Relaxed structures: In7As2Sb5

The amount of Pb in In7As2Sb5 was varied, by putting it in place of one In atom (site 4 of 7) in cells of 42 and 14 atoms. In each cell the atoms and the lattice relaxed.

In7As2Sb5 (R3m), relaxed in PBE (VASP):
{"group": "R3m", "cell": {"a": 4.606, "c": 78.93}, "sites": [["As", "3a", 0, 0, 0.536], ["As", "3a", 0, 0, 0.678], ["In", "3a", 0, 0, 0.0015], ["In", "3a", 0, 0, 0.1435], ["In", "3a", 0, 0, 0.2857], ["In", "3a", 0, 0, 0.4277], ["In", "3a", 0, 0, 0.57], ["In", "3a", 0, 0, 0.712], ["In", "3a", 0, 0, 0.8595], ["Sb", "3a", 0, 0, 0.1072], ["Sb", "3a", 0, 0, 0.2494], ["Sb", "3a", 0, 0, 0.3915], ["Sb", "3a", 0, 0, 0.8229], ["Sb", "3a", 0, 0, 0.965]]}

Pb substituting for In (site 4 of 7) in In7As2Sb5 (R3m), 4.76% Pb, spin-polarized, relaxed in PBE (VASP):
42
Lattice="-6.9351 -4.004 0.0003 6.9367 -4.0067 -0.0002 2.3108 1.3341 26.3333" pbc="T T T"
In -2.311 -4.005 0.138
In 2.313 -4.005 0.138
In 0 0 0.147
As -4.621 -2.668 0.899
As 0.001 -2.672 0.901
As 4.623 -2.67 0.901
In -4.623 -2.669 3.58
In -0.001 -2.672 3.583
In 4.622 -2.671 3.582
Sb 0.001 -5.342 4.581
Sb -2.312 -1.335 4.582
Sb 2.311 -1.335 4.581
In 0.003 -5.341 7.439
In -2.313 -1.335 7.439
In 2.312 -1.333 7.438
Sb -2.309 -4.005 8.438
Sb 2.314 -4.003 8.437
Sb -0.001 -0.001 8.439
In -2.29 -4.017 11.299
In 2.313 -3.982 11.299
In -0.019 -0.011 11.3
Sb -4.621 -2.668 12.242
Sb 0.001 -2.67 12.327
Sb 4.625 -2.671 12.326
Pb -4.626 -2.671 15.24
In -0.002 -2.672 15.203
In 4.622 -2.673 15.203
As -0.104 -5.281 16.045
As 2.311 -1.457 16.044
As -2.21 -1.276 16.043
In -0.018 -5.33 18.735
In 2.311 -1.358 18.734
In -2.294 -1.325 18.734
Sb -2.326 -3.997 19.726
Sb 2.312 -4.023 19.725
Sb 0.014 0.008 19.726
In -2.317 -4.003 22.599
In 2.312 -4.011 22.598
In 0.002 0.001 22.598
Sb -4.625 -2.67 23.598
Sb 0 -2.671 23.584
Sb 4.623 -2.671 23.584

Pb substituting for In (site 4 of 7) in In7As2Sb5 (R3m), 14.3% Pb, relaxed in PBE (VASP):
14
Lattice="4.667 0 0 -2.3335 -4.0417 0 0 2.6945 -26.3785" pbc="T T T"
In 2.333 -1.347 -26.233
As 0 0 -25.482
In 0 0 -22.796
Sb 2.333 1.347 -21.821
In 2.333 1.347 -18.958
Sb 2.333 -1.347 -17.978
In 2.333 -1.347 -15.109
Sb 0 0 -14.123
Pb 0 0 -11.101
As 0 -2.694 -10.25
In 0 -2.694 -7.552
Sb 2.333 -1.347 -6.584
In 2.333 -1.347 -3.706
Sb 0 0 -2.741

Pb substituting for In (site 4 of 7) in In7As2Sb5 (R3m), 14.3% Pb, relaxed in r2SCAN (VASP):
14
Lattice="4.6133 0 0 -2.3066 -3.9952 0 0 2.6635 -26.0331" pbc="T T T"
In 2.307 -1.332 -25.887
As 0 0 -25.154
In 0 0 -22.502
Sb 2.307 1.332 -21.539
In 2.307 1.332 -18.709
Sb 2.307 -1.332 -17.741
In 2.307 -1.332 -14.904
Sb 0 0 -13.93
Pb 0 0 -10.943
As 0 -2.663 -10.121
In 0 -2.663 -7.459
Sb 2.307 -1.332 -6.502
In 2.307 -1.332 -3.659
Sb 0 0 -2.705
